Relaxed structures: Rh3Co7

Films of Rh3Co7 were cut with (010) or (110) faces. Each has the bulk's composition, and bare surfaces. Indices refer to the conventional cell of the ordered crystal (Amm2). On the hexagonal axes of the simpler crystal in which Co and Rh aren't told apart, (010) is of the type {11-20}. The in-plane lattice was held at the bulk's, and all atoms relaxed.

Rh3Co7 (Amm2), spin-polarized, relaxed in r2SCAN:
{"group": "Amm2", "cell": {"a": 4.104, "b": 12.945, "c": 4.461}, "sites": [["Co", "2a", 0, 0, 0.7261], ["Co", "4d", 0, 0.1001, 0.2442], ["Co", "4d", 0, 0.1948, 0.725], ["Co", "4e", 0.5, 0.0973, 0.567], ["Rh", "2b", 0.5, 0, 0.0673], ["Rh", "4e", 0.5, 0.2003, 0.0671]]}

The (010) surface of Rh3Co7 (Amm2), 12.8 Å film, spin-polarized, relaxed in r2SCAN:
20
Lattice="4.4617 0 0 0 4.1042 0 0 0 24.5262" pbc="T T F"
Rh 2.509 2.052 6.409
Co 1.134 0 6.734
Co 3.362 0 7.738
Co 0.279 2.052 7.732
Rh 2.525 2.052 8.993
Co 1.006 0 9.096
Co 3.293 0 10.333
Co 0.272 2.052 10.289
Co 0.968 0 11.579
Rh 2.498 2.052 11.596
Co 3.199 0 12.948
Rh 0.268 2.052 12.93
Co 1.062 0 14.194
Co 2.503 2.052 14.237
Co 3.237 0 15.43
Rh 0.295 2.052 15.533
Co 1.131 0 16.788
Co 2.51 2.052 16.794
Co 3.365 0 17.792
Rh 0.278 2.052 18.117

The (010) surface of Rh3Co7 (Amm2), 12.8 Å film, spin-polarized, relaxed in PBEsol:
20
Lattice="4.4189 0 0 0 4.0776 0 0 0 24.5262" pbc="T T F"
Rh 2.489 2.039 6.466
Co 1.091 0 6.773
Co 3.318 0 7.774
Co 0.278 2.039 7.779
Rh 2.506 2.039 9.027
Co 0.991 0 9.122
Co 3.262 0 10.341
Co 0.278 2.039 10.321
Co 0.98 0 11.604
Rh 2.483 2.039 11.608
Co 3.19 0 12.922
Rh 0.274 2.039 12.918
Co 1.053 0 14.185
Co 2.487 2.039 14.205
Co 3.201 0 15.404
Rh 0.296 2.039 15.499
Co 2.487 2.039 16.747
Co 1.108 0 16.753
Co 3.301 0 17.753
Rh 0.279 2.039 18.06

The (110) surface of Rh3Co7 (Amm2), 7.8 Å film, spin-polarized, relaxed in r2SCAN:
40
Lattice="4.4617 0 0 0 13.5804 0 0 0 20.3799" pbc="T T F"
Rh 0.294 3.183 6.525
Co 0.939 9.533 6.734
Co 3.259 8.454 6.947
Co 2.543 1.959 6.977
Rh 0.325 0.667 7.299
Co 1.01 7.28 7.375
Co 3.287 6.082 7.671
Co 2.567 13.037 7.794
Co 1.011 4.949 8.005
Rh 0.342 11.759 7.986
Rh 2.602 10.525 8.281
Co 3.219 3.71 8.399
Co 1.07 2.498 8.796
Co 0.31 9.259 8.927
Co 3.211 1.272 9.173
Rh 2.54 8.044 9.239
Co 0.277 6.812 9.592
Co 1.075 13.575 9.612
Rh 2.503 5.58 10.002
Co 3.309 12.398 10.024
Rh 0.272 4.334 10.377
Co 1.078 11.097 10.355
Co 2.508 3.102 10.788
Co 3.306 9.919 10.768
Rh 0.309 1.869 11.141
Co 0.98 8.641 11.207
Co 2.541 0.655 11.453
Co 3.301 7.416 11.584
Co 0.988 6.204 11.98
Rh 0.371 12.969 12.099
Co 3.242 4.965 12.375
Rh 2.573 11.735 12.394
Co 0.336 10.457 12.586
Co 1.056 3.832 12.709
Co 3.241 2.634 13.004
Rh 2.556 9.247 13.081
Co 1.028 1.46 13.433
Co 0.312 7.954 13.403
Co 3.169 0.38 13.646
Rh 2.525 6.731 13.855
